Crystal record: Ge2Ga2Te5 (P-3m1)

The starting structure is that of Ge2Sb2Te5 (P-3m1), with Sb replaced by Ga.

We optimised the atoms and lattice with plane-wave rVV10 in our DFT code, keeping the symmetry.

Computing times, on virtual CPUs of a shared Intel Xeon (Granite Rapids) server
Method | k-points | One run
rVV10 (our DFT code) | 9×9×2 | 67 s on 1 CPU
r2SCAN (GPAW) | 9×9×2 | not given
One run is the wall time to compute the 9-atom cell from scratch, at fixed geometry with those k-points, plus any analysis of its bands, orbitals and charges, which differs between methods.

A machine-learned potential finds that this structure, once disturbed, distorts and gains at least 10 meV per atom. The density of states is a broadened average over interpolated bands, and can be 20% or more from the value at the Fermi level itself. The geometry comes from the rVV10 functional, which tends to make lattice constants too large, by up to about 3%.

The crystal is trigonal (P-3m1). Its primitive cell in JSON:
{"lattice_angstrom": [[4.1981, 0.0, 0.0], [-2.099, 3.6356, 0.0], [0.0, 0.0, 16.8413]], "species": ["Ga", "Ga", "Ge", "Ge", "Te", "Te", "Te", "Te", "Te"], "fractional": [[0.0, 0.0, 0.6705], [0.0, 0.0, 0.3295], [0.3333, 0.6667, 0.8914], [0.6667, 0.3333, 0.1086], [0.0, 0.0, 0.0], [0.6667, 0.3333, 0.7921], [0.3333, 0.6667, 0.2079], [0.3333, 0.6667, 0.589], [0.6667, 0.3333, 0.411]]}

At 0 K, rVV10 finds it unstable against strain.

Property | rVV10
Formation energy (eV/atom) | −0.123
Volume per atom (Å³) | 28.56
Density of states at E_F (states/eV per atom) | 0.44
Highest phonon at Γ (cm⁻¹) | 164

It has no band gap in rVV10, and the states at the Fermi level are mainly Te p.